Computed properties of KNaCu2C4 (P4/mmm)

This crystal was modelled from RbCuC2 (P4/mmm) by making a 2 + 2 superlattice of Rb and K (001) planes, then replacing Rb by Na.

r2SCAN: meta-GGA DFT (VASP), gave the structure
HSE06: hybrid DFT (VASP), at the r2SCAN geometry
PBEsol: plane-wave DFT (GPAW), relaxed for itself

Computing times, on virtual CPUs of a shared Intel Xeon server
Method | k-points | One run
r2SCAN (VASP) | 7×7×2 | not given
PBEsol (GPAW) | 7×7×2 | 3.8 min on 6 CPUs
HSE06 (VASP) | 4×4×1 | not given
One run is the wall time to compute the 16-atom cell from scratch, at fixed geometry with those k-points, plus any analysis of its bands, orbitals and charges, which differs between methods.

The formation energy's elemental references include diamond-cubic C. Optical values are for the mean permittivity over polarisations, from direct transitions, broadened by 0.1 eV or more, and lack excitons, local fields and phonons. They have a k-mesh of their own (10×10×4), which can leave them a few per cent off. For HSE06 they come from the transitions of r2SCAN, all moved by the difference between the direct gaps, which can jump by a few tenths of an eV where that gap changes its k-point or its bands. The onset of absorption is not the band gap. In tests on known crystals, it was typically 23% too low in PBEsol and 8% too low in r2SCAN, but 9% too high with the hybrid HSE06.

data_KNaCu2C4
_symmetry_space_group_name_H-M 'P4/mmm'
_symmetry_Int_Tables_number 123
_cell_length_a 4.046
_cell_length_b 4.046
_cell_length_c 19.666
_cell_angle_alpha 90
_cell_angle_beta 90
_cell_angle_gamma 90
loop_
_atom_site_label
_atom_site_fract_x
_atom_site_fract_y
_atom_site_fract_z
C1 0.5 0.5 0.0933
C2 0.5 0.5 0.1567
C3 0.5 0.5 0.4068
C4 0.5 0.5 0.3432
Cu1 0.5 0.5 0
Cu2 0.5 0.5 0.25
Cu3 0.5 0.5 0.5
K1 0 0 0.1253
Na1 0 0 0.3749

At 0 K, the machine-learned potential SevenNet-0 finds no imaginary vibration in a supercell of 64 atoms. In r2SCAN it is unstable against its elements.

Band gap (eV): r2SCAN gives 1.58, HSE06 gives 2.60, PBEsol gives 1.38
Formation energy (eV/atom): r2SCAN gives 0.227, PBEsol gives 0.424
Volume per atom (Å³): r2SCAN gives 20.12, PBEsol gives 19.86
Onset of strong absorption (10 per μm), in eV: r2SCAN gives 2.18, HSE06 gives 3.13, PBEsol gives 2.02

In r2SCAN the gap is indirect; the valence edge is mainly Cu d and C p; the conduction edge is mainly Cu p and C p. mBJ in the program VASP has no result, as it failed a test of convergence.